Computed properties of TaCrSi3C5 (P3m1)

This crystal was derived from TaWSi3C5 (P3m1; itself made from SiC by substitution) by replacing W by Cr.

The geometry is from r2SCAN (VASP, 520 eV cutoff) under symmetry constraints. Values from PBEsol (VASP) and the machine-learned potential PET-OMat-S follow a separate relaxation.

Computing times, on virtual CPUs of a shared Intel Xeon server
Method | k-points | One run
r2SCAN (VASP) | 11×11×2 | not given
r2SCAN (GPAW) | 11×11×2 | 2.8 min on 6 CPUs
PBEsol (VASP) | 11×11×2 | not given
MVS (VASP) | 11×11×2 | not given
RPA@PBEsol (VASP) | n/a | not given
PET-OMat-S | n/a | under 1 s on 1 CPU
One run is the wall time to compute the 10-atom cell from scratch, at fixed geometry with those k-points, plus any analysis of its bands, orbitals and charges, which differs between methods. The RPA's time for a cell covers about twenty starts of its program, on the primitive cell and several k-meshes, which count as one run.

r2SCAN tends to overstate a metal's moments. The formation energy's elemental references include diamond-cubic C. The density of states is a broadened average over interpolated bands, and can be 20% or more from the value at the Fermi level itself. Bulk TaCrSi3C5 was computed with parallel spins. At its relaxed geometry under PBEsol, one antiparallel start ends about 110 meV per magnetic atom higher, and no other order was tried. That test may not hold for r2SCAN, which finds much larger moments.

Property | r2SCAN | PBEsol | PET-OMat-S
Formation energy (eV/atom) | −0.071 | 0.039 | 0.016
Spin moment per atom (μB) | 0.24 | 0.15 | n/a
Volume per atom (Å³) | 11.33 | 11.13 | 11.33
Bulk modulus (GPa) | n/a | n/a | 183
Density of states at E_F (states/eV per atom) | 0.23 | 0.30 | n/a

It has no band gap in r2SCAN, and the states at the Fermi level are mainly Cr d and Ta d.

At 0 K, PET-OMat-S finds no imaginary vibration in a supercell of 40 atoms. The RPA's numerical error is about 5 meV per atom in a crystal with a clear gap and 15 in one without (40 in a magnetic metal), or at times three times that, so it doesn't resolve smaller differences. Its formation energies count from magnetic elements whose own energies can be 0.1 to 0.2 eV per atom off. In RPA@PBEsol (VASP), at the r2SCAN geometry and so with some strain energy, this crystal's formation energy from the elements is 0.007 eV/atom.

The crystal is trigonal (P3m1). Its primitive cell in extended XYZ format, in Å:
10
Lattice="3.1558 0 0 -1.5779 2.733 0 0 0 13.1423" pbc="T T T"
C 0 0 12.237
C 1.578 0.911 4.783
C 0 1.822 2.082
C 0 0 7.259
C 0 1.822 9.77
Si 0 0 5.319
Si 0 0 10.352
Si 0 1.822 7.839
Ta 0 1.822 0.033
Cr 1.578 0.911 2.752